Crystal record: HfPF (I41md)

HfPF was derived from TiNF (I41md) by replacing N by P, then replacing Ti by Hf.

We optimised the atoms and lattice with plane-wave PBEsol in VASP, keeping the symmetry. We then ran revTPSS (VASP) on the result. For comparison we relaxed it with the machine-learned potential PET-MAD-S 1.6.

Computing times, on virtual CPUs of a shared server
Method | k-points | One run
PBEsol (VASP) | 7×7×7 | 84 s on 1 CPU
revTPSS (VASP) | 7×7×7 | 4 min on 1 CPU
PET-MAD-S 1.6 | n/a | under 1 s on 1 CPU
One run is the wall time to compute the 6-atom cell from scratch, at fixed geometry with those k-points, plus any analysis of its bands, orbitals and charges, which differs between methods.

A machine-learned potential finds that this structure, once disturbed, distorts and gains at least 159 meV per atom. The formation energy's elemental references include orthorhombic P.

data_HfPF
_symmetry_space_group_name_H-M 'I41md'
_symmetry_Int_Tables_number 109
_cell_length_a 4.119
_cell_length_b 4.119
_cell_length_c 15.573
_cell_angle_alpha 90
_cell_angle_beta 90
_cell_angle_gamma 90
loop_
_atom_site_label
_atom_site_fract_x
_atom_site_fract_y
_atom_site_fract_z
P1 0 0 0.5639
F1 0 0 0.1585
Hf1 0 0 0.4026

Hf has 2 F at 2.06 and 3 P at 2.48 to 2.51 Å.

Band gap (eV): PBEsol gives 0.95, revTPSS gives 1.12
Formation energy (eV/atom): PBEsol gives −1.752, PET-MAD-S 1.6 gives −1.988
Volume per atom (Å³): PBEsol gives 22.02, PET-MAD-S 1.6 gives 22.42
Harmonic-mean hole mass (m_e): PBEsol gives 0.59

In PBEsol the gap is indirect; the valence edge is mainly P p; the conduction edge is mainly Hf d.

At 0 K, PET-MAD-S 1.6 finds it unstable against strain.